Relaxed structures: Sc2GaN3

Films of Sc2GaN3 with (110) faces were cut to different thicknesses. Each has the bulk's composition, and bare surfaces. Indices refer to the conventional cell of the ordered crystal (I4/mmm). On the cubic axes of the simpler crystal in which Sc and Ga aren't told apart, (110) is of the type {100}. The in-plane lattice was held at the bulk's, and all atoms relaxed.

The (110) surface of Sc2GaN3 (I4/mmm), 4.4 Å film, relaxed in PBEsol (VASP):
12
Lattice="4.4211 0 0 -2.2105 6.5765 0 0 0 15.2105" pbc="T T F"
N 2.211 0 6.506
N 0 2.154 6.546
Sc 2.211 2.15 6.52
Sc 0 4.426 6.52
N 2.211 4.423 6.546
Ga 0 0 6.673
Ga 2.211 0 8.538
N 0 0 8.704
Sc 0 2.15 8.691
N 2.211 2.154 8.664
N 0 4.423 8.664
Sc 2.211 4.426 8.691

The (110) surface of Sc2GaN3 (I4/mmm), 6.6 Å film, relaxed in PBEsol (VASP):
18
Lattice="4.4211 0 0 -2.2105 6.5765 0 0 0 17.421" pbc="T T F"
N 0 2.143 6.504
Sc 2.211 2.149 6.53
Sc 0 4.427 6.53
N 2.211 4.433 6.504
N 2.211 0 6.643
Ga 0 0 6.68
N 0 0 8.71
Ga 2.211 0 8.71
Sc 0 2.166 8.71
N 2.211 2.205 8.71
N 0 4.372 8.71
Sc 2.211 4.41 8.71
Ga 0 0 10.741
N 2.211 0 10.778
N 0 2.143 10.917
Sc 2.211 2.149 10.891
Sc 0 4.427 10.891
N 2.211 4.433 10.917

The (110) surface of Sc2GaN3 (I4/mmm), 8.8 Å film, relaxed in PBEsol (VASP):
24
Lattice="4.4211 0 0 -2.2105 6.5765 0 0 0 19.6314" pbc="T T F"
N 0 2.133 6.518
Sc 2.211 2.142 6.527
Sc 0 4.434 6.527
N 2.211 4.444 6.518
N 2.211 0 6.64
Ga 0 0 6.704
Ga 2.211 0 8.711
Sc 0 2.163 8.716
N 2.211 2.188 8.689
N 0 4.389 8.689
Sc 2.211 4.413 8.716
N 0 0 8.783
N 2.211 0 10.848
Ga 0 0 10.92
N 0 2.188 10.942
Sc 2.211 2.163 10.916
Sc 0 4.413 10.916
N 2.211 4.389 10.942
Ga 2.211 0 12.927
N 0 0 12.991
Sc 0 2.142 13.104
N 2.211 2.133 13.114
N 0 4.444 13.114
Sc 2.211 4.434 13.104
